Relaxed structures: Ce2Co2SiGeH2

In Ce2Co2SiGeH2, every Si atom was replaced by Ti, Sn or Pb. Each began in the structure of Ce2Co2SiGeH2, and the atoms and the lattice relaxed within its symmetry.

Ce2Co2SiGeH2 (P4mm), relaxed in PBEsol (GPAW):
{"group": "P4mm", "cell": {"a": 3.926, "c": 7.248}, "sites": [["Ce", "1a", 0, 0, 0.3266], ["Ce", "1b", 0.5, 0.5, 0.6769], ["Co", "2c", 0, 0.5, 0.9941], ["Ge", "1b", 0.5, 0.5, 0.1747], ["H", "2c", 0, 0.5, 0.5001], ["Si", "1a", 0, 0, "5/6"]]}

Ce2Co2SiGeH2 (P4mm), relaxed in r2SCAN (VASP):
{"group": "P4mm", "cell": {"a": 3.924, "c": 7.495}, "sites": [["Ce", "1a", 0, 0, 0.325], ["Ce", "1b", 0.5, 0.5, 0.6793], ["Co", "2c", 0, 0.5, 0.9938], ["Ge", "1b", 0.5, 0.5, 0.1658], ["H", "2c", 0, 0.5, 0.5001], ["Si", "1a", 0, 0, 0.8419]]}

Ce2Co2SnGeH2 (P4mm), relaxed in r2SCAN (VASP):
{"group": "P4mm", "cell": {"a": 4.079, "c": 7.487}, "sites": [["Ce", "1a", 0, 0, 0.316], ["Ce", "1b", 0.5, 0.5, 0.6559], ["Co", "2c", 0, 0.5, 0.0201], ["Ge", "1b", 0.5, 0.5, 0.1763], ["H", "2c", 0, 0.5, 0.4949], ["Sn", "1a", 0, 0, 0.8218]]}
